Relaxed structures from a DFT study of interstitial W in BN (P63/mmc)

They can include metastable forms and reference structures, such as a clean host or a free molecule. Learned potentials proposed many of the starting structures, and made any amorphous part.

A periodic cell (B48N48W), relaxed in DD-RSH-CAM:
97
Lattice="3.7508 -6.4965 6.5286 -7.5016 0 6.5286 -5.001 -8.662 0" pbc="T T T"
B -1.251 -5.051 1.628
N -1.252 -3.606 1.649
B -3.719 -9.401 1.744
B -5.001 -7.184 1.746
B -2.49 -7.213 1.671
N -2.502 -5.774 1.65
N -5.001 -5.743 1.735
B -3.753 -5.043 1.684
N -3.757 -3.605 1.662
B -2.511 -2.888 1.684
B 0.001 -2.896 1.669
N -2.527 -1.457 1.736
B -1.279 -0.737 1.746
N -6.247 -7.941 1.775
N -3.753 -7.942 1.775
N 0.001 -1.439 1.778
N 1.22 -5.034 4.792
B -3.765 -12.264 4.86
N -5.011 -11.541 4.902
N -2.504 -11.55 4.891
B -7.505 -10.103 4.918
B -5.005 -10.1 4.929
B -2.501 -10.105 4.92
N -8.755 -9.379 4.89
N -6.255 -9.382 4.937
N -3.75 -9.385 4.94
N -1.249 -9.383 4.92
B -8.744 -7.932 4.855
B -6.247 -7.94 4.922
B -3.75 -7.942 4.934
B -1.251 -7.94 4.913
N -7.493 -7.219 4.891
N -4.997 -7.219 4.935
N -2.5 -7.218 4.92
N -0.001 -7.215 4.881
B -7.497 -5.777 4.879
B -4.999 -5.777 4.917
B -2.504 -5.773 4.914
B -0.012 -5.766 4.854
N -6.247 -5.059 4.893
N -3.752 -5.052 4.917
N -1.26 -5.048 4.893
B -6.252 -3.62 4.851
B -3.754 -3.608 4.909
B -1.258 -3.604 4.905
N -5.004 -2.886 4.882
N -2.506 -2.883 4.92
B -4.994 -1.447 4.857
W -1.254 -15.15 6.529
N -6.246 -12.273 8.135
B -7.495 -11.552 8.149
B -4.999 -11.548 8.145
N -5 -10.105 8.137
B -6.248 -9.384 8.14
B -3.752 -9.38 8.137
N -6.251 -7.94 8.134
N -3.755 -7.938 8.119
B -7.5 -7.217 8.14
B -5.002 -7.215 8.12
B -2.506 -7.217 8.132
N -7.504 -5.773 8.133
N -5.002 -5.773 8.114
N -2.5 -5.775 8.117
B -6.251 -5.052 8.133
B -3.749 -5.054 8.125
B -1.25 -5.053 8.137
B -3.759 -13.71 8.197
N -3.748 -12.271 8.171
B -2.5 -11.538 8.203
N -7.493 -10.109 8.16
N -2.504 -10.099 8.161
B -8.74 -9.39 8.199
B -1.255 -9.38 8.175
N -8.75 -7.941 8.171
N -1.259 -7.938 8.163
B -0.009 -7.223 8.199
N 0.001 -5.776 8.164
N -6.25 -3.608 8.162
N -3.744 -3.614 8.152
B -4.99 -2.892 8.193
N -9.972 -10.122 8.26
B -7.475 -14.419 11.309
N -8.755 -13.716 11.276
N -6.227 -13.7 11.319
N -3.75 -9.412 11.318
B -3.752 -7.972 11.308
N -5.001 -7.215 11.277
N -2.505 -7.216 11.277
B -5.034 -5.756 11.309
B -8.754 -12.259 11.385
B -6.242 -12.269 11.37
N -7.5 -11.55 11.405
N -4.996 -11.551 11.392
B -7.502 -10.105 11.425
B -4.997 -10.114 11.369
N -6.249 -9.384 11.403
B -6.263 -7.945 11.382

A periodic cell (B48N48W, charge -1, net moment 1 μB), relaxed in DD-RSH-CAM:
97
Lattice="3.7508 -6.4965 6.5286 -7.5016 0 6.5286 -5.001 -8.662 0" pbc="T T T"
N -4.946 -5.779 1.497
N -6.225 -7.922 1.607
B -4.965 -7.207 1.584
B -3.719 -5.046 1.596
N -3.727 -3.598 1.637
B -3.726 -9.368 1.682
N -3.717 -7.928 1.652
B -2.47 -7.202 1.658
N -2.466 -5.76 1.651
B -1.221 -5.033 1.681
N -1.23 -3.592 1.698
B -2.478 -2.871 1.672
B 0.019 -2.864 1.67
N -2.48 -1.426 1.673
N 0.022 -1.419 1.708
B -1.227 -0.701 1.67
N -2.507 -11.515 4.848
B -3.76 -12.236 4.859
N -5.013 -11.521 4.853
B -7.513 -10.077 4.929
B -5.011 -10.079 4.874
B -2.514 -10.071 4.864
N -6.259 -9.361 4.916
N -3.765 -9.35 4.861
N -1.266 -9.348 4.884
B -3.767 -7.906 4.885
B -1.265 -7.905 4.888
N -5.019 -7.188 4.92
N -2.517 -7.183 4.875
N -0.021 -7.176 4.91
B -5.022 -5.742 4.94
B -2.524 -5.739 4.88
B -0.016 -5.737 4.887
N -3.774 -5.018 4.9
N -1.269 -5.019 4.872
N 1.236 -5.015 4.88
B -3.775 -3.566 4.931
B -1.267 -3.576 4.877
N -2.514 -2.856 4.905
N -8.761 -9.356 4.962
B -8.759 -7.918 4.988
B -6.266 -7.92 4.964
B -6.298 -3.532 4.988
N -5.003 -2.839 4.994
B -5.013 -1.41 4.998
N -7.511 -7.219 5.054
B -7.51 -5.774 5.077
N -6.273 -5.015 5.081
N -7.517 -2.795 5.383
N -3.727 -12.272 7.881
N -6.261 -12.272 7.995
B -5.004 -11.558 7.973
B -2.452 -11.558 7.994
N -4.979 -10.106 8.005
N -2.479 -10.105 8.016
B -3.73 -13.708 8.061
B -7.489 -11.542 8.097
N -7.477 -10.093 8.146
B -6.229 -9.371 8.139
B -1.225 -9.374 8.144
N -3.73 -7.893 8.12
B -2.488 -7.196 8.141
N -2.485 -5.756 8.13
N 0.015 -5.762 8.109
B -1.24 -5.039 8.076
N -9.977 -10.088 8.204
B -8.725 -9.369 8.188
B -3.73 -9.343 8.179
N -8.723 -7.926 8.204
N -6.223 -7.927 8.187
N -1.235 -7.929 8.166
B -7.472 -7.204 8.205
B -4.972 -7.193 8.163
B 0.017 -7.205 8.166
N -7.474 -5.759 8.221
N -4.985 -5.75 8.18
B -6.23 -5.027 8.207
B -3.734 -5.034 8.152
N -6.232 -3.587 8.222
N -3.739 -3.592 8.152
B -4.984 -2.87 8.191
W -3.741 -10.907 9.754
N -8.762 -13.675 11.442
B -8.754 -12.234 11.407
N -7.504 -11.506 11.416
B -7.502 -10.056 11.44
B -7.508 -14.397 11.484
N -6.253 -13.676 11.474
B -6.256 -12.232 11.465
B -4.979 -10.029 11.513
N -6.271 -9.33 11.501
B -6.269 -7.899 11.499
N -5.019 -7.171 11.547
B -5.014 -5.74 11.459
N -4.999 -11.511 11.594
N -2.507 -7.168 11.563
B -3.763 -7.891 11.689

A periodic cell (B48N48W, charge -2, net moment 2 μB), relaxed in DD-RSH-CAM:
97
Lattice="3.7508 -6.4965 6.5286 -7.5016 0 6.5286 -5.001 -8.662 0" pbc="T T T"
B -3.724 -9.382 1.739
N -2.504 -5.773 1.743
B -1.259 -5.055 1.661
N -3.755 -3.603 1.688
N -1.251 -3.609 1.654
B -2.508 -2.882 1.663
B 0 -2.878 1.669
N -2.525 -1.457 1.668
B -1.27 -0.712 1.688
B -5.003 -7.176 1.839
B -2.509 -7.227 1.771
B -3.761 -5.04 1.799
N 0.004 -1.439 1.784
N -6.27 -7.943 1.998
N -3.733 -7.945 2.014
N -5.004 -5.712 1.953
B -5.01 -1.447 4.722
N -8.755 -9.379 4.819
B -8.746 -7.928 4.815
N -0.003 -7.218 4.82
B -0.009 -5.765 4.823
N 1.21 -5.036 4.765
B -6.253 -3.612 4.835
N -5.001 -2.892 4.825
B -3.765 -12.275 4.86
N -2.508 -11.554 4.914
N -5.013 -11.54 4.902
B -7.51 -10.093 4.888
B -5.006 -10.099 4.932
B -2.502 -10.115 4.935
N -6.255 -9.377 4.941
N -1.251 -9.387 4.915
B -6.247 -7.934 4.926
B -3.748 -7.939 4.949
B -1.245 -7.941 4.899
N -7.491 -7.212 4.905
N -2.497 -7.215 4.944
B -7.498 -5.772 4.898
B -5 -5.774 4.936
B -2.505 -5.771 4.925
N -6.248 -5.053 4.922
N -3.752 -5.048 4.938
N -1.264 -5.044 4.888
B -3.755 -3.605 4.892
B -1.258 -3.6 4.898
N -2.508 -2.878 4.901
N -3.751 -9.383 4.961
N -4.996 -7.215 4.969
W -1.206 -14.823 6.606
N -6.245 -12.283 8.137
B -7.494 -11.565 8.139
N -7.49 -10.121 8.144
N -4.998 -10.115 8.14
B -6.248 -9.395 8.125
B -3.753 -9.384 8.139
N -6.258 -7.951 8.104
N -3.76 -7.944 8.097
N -1.26 -7.945 8.124
B -7.51 -7.228 8.139
B -5.009 -7.223 8.114
B -2.506 -7.225 8.121
N -7.506 -5.782 8.142
N -5.006 -5.78 8.101
N -2.5 -5.783 8.099
B -6.256 -5.055 8.137
B -3.749 -5.066 8.118
B -1.244 -5.067 8.138
N -3.743 -3.625 8.134
B -4.991 -11.562 8.175
N -9.97 -10.13 8.239
N -2.507 -10.095 8.196
B -8.744 -9.401 8.191
B -1.253 -9.383 8.177
N -8.753 -7.953 8.19
B -0.005 -7.23 8.161
N 0.001 -5.784 8.17
N -6.25 -3.611 8.16
B -4.99 -2.894 8.178
B -3.743 -13.725 8.294
N -3.746 -12.272 8.265
B -2.494 -11.535 8.319
N -5.018 -7.253 11.055
N -2.494 -7.252 11.055
N -8.755 -13.721 11.195
B -3.755 -7.959 11.156
B -6.249 -7.95 11.244
B -7.478 -14.454 11.326
N -6.215 -13.7 11.263
B -5.001 -10.111 11.342
N -6.255 -9.395 11.334
N -3.751 -9.404 11.282
B -8.754 -12.297 11.415
B -6.243 -12.279 11.355
N -7.499 -11.557 11.409
N -4.994 -11.549 11.394
B -7.501 -10.119 11.406
B -5.028 -5.797 11.364

A periodic cell (B48N48W, charge +4, net moment 2 μB), relaxed in DD-RSH-CAM:
97
Lattice="3.7508 -6.4965 6.5286 -7.5016 0 6.5286 -5.001 -8.662 0" pbc="T T T"
W -0.381 -0.215 0.282
B -2.475 -7.208 1.576
N -2.502 -5.782 1.6
B -1.241 -5.066 1.621
N -3.725 -3.588 1.645
N -3.795 -7.967 1.661
B -3.728 -5.027 1.672
N -1.238 -3.614 1.698
B -2.477 -2.886 1.702
N -4.989 -5.741 1.789
B 0.012 -2.938 1.781
N -2.432 -1.404 1.792
N -6.227 -7.934 1.946
N 0.013 -1.429 1.946
B -3.672 -9.419 1.96
B -4.986 -7.129 1.961
B -6.285 -9.402 2.513
N -6.259 -9.382 4.248
B -4.971 -10.112 4.635
B -6.248 -7.902 4.635
B -7.527 -10.124 4.659
N -3.75 -9.377 4.75
N -4.999 -7.217 4.742
B -3.748 -12.245 4.84
N -4.997 -11.53 4.754
N -8.747 -9.385 4.829
B -8.74 -7.939 4.826
B -3.739 -7.929 4.799
N -7.493 -7.219 4.77
B -7.494 -5.767 4.848
B -0.013 -5.767 4.82
N -1.246 -5.042 4.836
N 1.245 -5.034 4.785
B -1.245 -3.606 4.784
N -2.494 -2.876 4.779
N -2.497 -11.543 4.938
B -2.491 -10.095 4.886
N -1.248 -9.378 4.916
B -1.255 -7.937 4.882
N -2.498 -7.212 4.851
N 0.003 -7.211 4.872
B -4.991 -5.764 4.855
B -2.497 -5.767 4.863
N -6.243 -5.053 4.865
N -3.744 -5.047 4.882
B -6.234 -3.623 4.868
B -3.741 -3.612 4.876
N -4.994 -2.884 4.922
B -4.97 -1.466 4.965
N -7.497 -10.108 8.139
N -4.996 -10.104 8.124
B -6.246 -9.386 8.124
B -3.748 -9.378 8.139
N -8.762 -7.946 8.107
N -6.252 -7.944 8.112
N -3.743 -7.937 8.146
B -7.496 -7.224 8.107
B -5 -7.223 8.123
B -2.492 -7.214 8.144
N -7.503 -5.782 8.123
N -6.249 -12.269 8.156
N -3.743 -12.263 8.225
B -7.499 -11.552 8.159
B -5.007 -11.54 8.16
B -2.503 -11.519 8.247
N -2.488 -10.092 8.171
B -8.728 -9.389 8.184
B -1.237 -9.37 8.171
N -1.224 -7.928 8.165
B 0.008 -7.198 8.232
N -5.001 -5.78 8.159
N -2.496 -5.775 8.166
N 0.008 -5.762 8.238
B -6.25 -5.069 8.157
B -3.749 -5.06 8.153
B -1.257 -5.043 8.176
N -6.248 -3.615 8.228
N -3.747 -3.618 8.184
B -3.784 -13.677 8.312
N -9.978 -10.12 8.317
B -4.984 -2.912 8.251
N -3.744 -9.397 11.324
B -3.727 -7.998 11.294
B -5.038 -5.724 11.3
N -6.245 -13.715 11.428
B -6.246 -12.26 11.449
N -4.998 -11.55 11.411
B -5.006 -10.118 11.377
N -6.249 -9.383 11.422
B -6.297 -7.964 11.409
B -7.466 -14.418 11.459
N -7.502 -11.551 11.509
B -7.508 -10.103 11.458
N -4.986 -7.208 11.454
N -8.765 -13.741 11.616
B -8.752 -12.234 11.553
N -2.524 -7.219 11.589

A periodic cell (B48N48W, charge +4, net moment 4 μB), relaxed in DD-RSH-CAM:
97
Lattice="3.7508 -6.4965 6.5286 -7.5016 0 6.5286 -5.001 -8.662 0" pbc="T T T"
B -1.244 -5.055 1.635
N -6.237 -7.948 1.73
N -3.765 -7.948 1.731
B -2.467 -7.198 1.673
N -2.501 -5.775 1.663
B -3.743 -5.041 1.719
N -3.751 -3.609 1.692
N -1.25 -3.608 1.661
B -2.507 -2.9 1.718
B 0 -2.925 1.667
N 0 -1.427 1.727
N -5.002 -5.76 1.798
N -2.513 -1.45 1.799
B -3.701 -9.412 1.898
B -5.002 -7.16 1.903
B -1.3 -0.749 1.902
N 1.235 -5.044 4.736
B -3.759 -12.257 4.834
B -8.737 -7.939 4.818
B -0.018 -5.774 4.828
B -6.243 -3.621 4.819
N -5.003 -11.545 4.882
N -2.503 -11.549 4.883
B -7.501 -10.11 4.9
B -5.002 -10.105 4.917
B -2.499 -10.1 4.918
N -8.753 -9.382 4.868
N -6.253 -9.383 4.895
N -3.752 -9.382 4.909
N -1.252 -9.382 4.924
B -6.252 -7.937 4.907
B -3.754 -7.938 4.93
B -1.257 -7.943 4.913
N -7.499 -7.217 4.86
N -5.002 -7.217 4.903
N -2.504 -7.218 4.919
N -0.001 -7.217 4.873
B -7.503 -5.772 4.851
B -5.002 -5.772 4.905
B -2.505 -5.774 4.912
N -6.251 -5.054 4.868
N -3.751 -5.052 4.914
N -1.254 -5.053 4.885
B -3.747 -3.612 4.902
B -1.251 -3.61 4.894
N -5.002 -2.886 4.87
N -2.5 -2.888 4.909
B -4.969 -1.463 4.852
W 3.749 -6.495 6.526
N -6.252 -12.269 8.145
N -5.001 -10.104 8.14
B -6.248 -9.384 8.141
B -3.751 -9.385 8.15
N -6.249 -7.939 8.134
B -7.495 -7.214 8.14
B -5 -7.218 8.123
B -2.501 -7.221 8.148
N -7.501 -5.774 8.129
N -5 -5.774 8.145
B -6.254 -5.057 8.136
B -3.75 -5.051 8.137
B -3.784 -13.694 8.202
N -3.751 -12.27 8.184
B -7.502 -11.547 8.16
B -5.005 -11.543 8.152
B -2.51 -11.536 8.236
N -7.499 -10.104 8.168
N -2.502 -10.103 8.186
B -8.735 -9.382 8.225
B -1.251 -9.384 8.203
N -8.751 -7.939 8.18
N -3.751 -7.939 8.151
N -1.253 -7.939 8.194
B -0.015 -7.217 8.236
N -2.5 -5.775 8.159
N 0 -5.774 8.187
B -1.253 -5.046 8.154
N -6.25 -3.608 8.17
N -3.75 -3.611 8.171
B -4.994 -2.9 8.219
N -9.988 -10.113 8.317
B -7.454 -14.407 11.152
B -3.751 -7.996 11.15
B -5.052 -5.745 11.155
N -8.753 -13.729 11.326
N -6.24 -13.707 11.256
B -6.246 -12.258 11.336
B -5.009 -10.115 11.335
N -3.75 -9.396 11.255
N -4.988 -7.209 11.322
N -2.515 -7.209 11.324
B -8.752 -12.231 11.386
N -7.502 -11.548 11.392
N -5.003 -11.547 11.362
B -7.51 -10.101 11.419
N -6.252 -9.382 11.39
B -6.286 -7.959 11.38
